Relaxed structures: CdHgSTe

In CdHgSTe, one Te atom in 7 was replaced by Se, Sb or Bi. All runs used one cell of 28 atoms, in which the atoms and the lattice relaxed.

Sb substituting for Te in CdHgSTe (R3m), 1 in 7, spin-polarized, relaxed in PBEsol:
{"group": "R3", "cell": {"a": 11.472, "c": 21.683}, "sites": [["Cd", "3a", 0, 0, 0.4899], ["Cd", "9b", 0.0489, 0.8083, 0.1582], ["Cd", "9b", 0.1438, 0.4307, 0.4891], ["Hg", "3a", 0, 0, 0.9983], ["Hg", "9b", 0.0462, 0.8073, 0.6758], ["Hg", "9b", 0.1456, 0.4262, 0.0083], ["S", "3a", 0, 0, 0.3747], ["S", "9b", 0.0466, 0.8092, 0.0431], ["S", "9b", 0.1406, 0.4267, 0.3737], ["Sb", "3a", 0, 0, 0.8743], ["Te", "9b", 0.0507, 0.812, 0.5449], ["Te", "9b", 0.1434, 0.4279, 0.8779]]}

Bi substituting for Te in CdHgSTe (R3m), 1 in 7, spin-polarized, relaxed in PBEsol:
{"group": "R3", "cell": {"a": 11.498, "c": 21.734}, "sites": [["Bi", "3a", 0, 0, 0.8738], ["Cd", "3a", 0, 0, 0.4902], ["Cd", "9b", 0.0499, 0.8081, 0.1587], ["Cd", "9b", 0.1386, 0.4241, 0.4876], ["Hg", "3a", 0, 0, 0.0012], ["Hg", "9b", 0.0464, 0.8072, 0.6762], ["Hg", "9b", 0.1467, 0.4268, 0.0079], ["S", "3a", 0, 0, 0.375], ["S", "9b", 0.0472, 0.8079, 0.0438], ["S", "9b", 0.1401, 0.4259, 0.3727], ["Te", "9b", 0.0505, 0.8123, 0.5453], ["Te", "9b", 0.1446, 0.4284, 0.8777]]}
